Relaxed structures: Pb6S5Se

In Pb6S5Se, every Pb atom was replaced by Ge or Sn. Each began in the structure of Pb6S5Se, and the atoms and the lattice relaxed within its symmetry.

Ge6S5Se (P2/m), unstable to distortion according to a learned potential, relaxed in PBEsol (GPAW):
{"group": "P2/m", "cell": {"a": 6.576, "b": 3.801, "c": 9.297, "beta": 90.06}, "sites": [["Ge", "1c", 0, 0, 0.5], ["Ge", "1h", 0.5, 0.5, 0.5], ["Ge", "2m", 0.3388, 0, 0.1696], ["Ge", "2n", 0.172, 0.5, 0.8266], ["S", "1e", 0.5, 0.5, 0], ["S", "2m", 0.3335, 0, 0.662], ["S", "2n", 0.1669, 0.5, 0.334], ["Se", "1a", 0, 0, 0]]}

Sn6S5Se (P2/m), unstable to distortion according to a learned potential, relaxed in PBEsol (GPAW):
{"group": "P2/m", "cell": {"a": 7.056, "b": 4.087, "c": 9.994, "beta": 90.12}, "sites": [["S", "1e", 0.5, 0.5, 0], ["S", "2m", 0.3335, 0, 0.3381], ["S", "2n", 0.1667, 0.5, 0.6664], ["Se", "1a", 0, 0, 0], ["Sn", "1c", 0, 0, 0.5], ["Sn", "1h", 0.5, 0.5, 0.5], ["Sn", "2m", 0.3386, 0, 0.8306], ["Sn", "2n", 0.172, 0.5, 0.1732]]}

Sn6S5Se (P2/m), held on the lattice of Pb6S5Se, relaxed in r2SCAN (VASP):
{"group": "P2/m", "cell": {"a": 7.356, "b": 4.247, "c": 10.414, "beta": 90.0}, "sites": [["S", "1e", 0.5, 0.5, 0], ["S", "2m", 0.3332, 0, 0.6627], ["S", "2n", 0.1665, 0.5, 0.3337], ["Se", "1a", 0, 0, 0], ["Sn", "1c", 0, 0, 0.5], ["Sn", "1h", 0.5, 0.5, 0.5], ["Sn", "2m", 0.3379, 0, 0.1686], ["Sn", "2n", 0.1708, 0.5, 0.8269]]}

Sn6S5Se (P2/m), held on the lattice of Pb6S5Se, relaxed in PBEsol (GPAW):
{"group": "P2/m", "cell": {"a": 7.253, "b": 4.194, "c": 10.277, "beta": 90.05}, "sites": [["S", "1e", 0.5, 0.5, 0], ["S", "2m", 0.3334, 0, 0.3375], ["S", "2n", 0.1667, 0.5, 0.6663], ["Se", "1a", 0, 0, 0], ["Sn", "1c", 0, 0, 0.5], ["Sn", "1h", 0.5, 0.5, 0.5], ["Sn", "2m", 0.3383, 0, 0.831], ["Sn", "2n", 0.1714, 0.5, 0.1731]]}
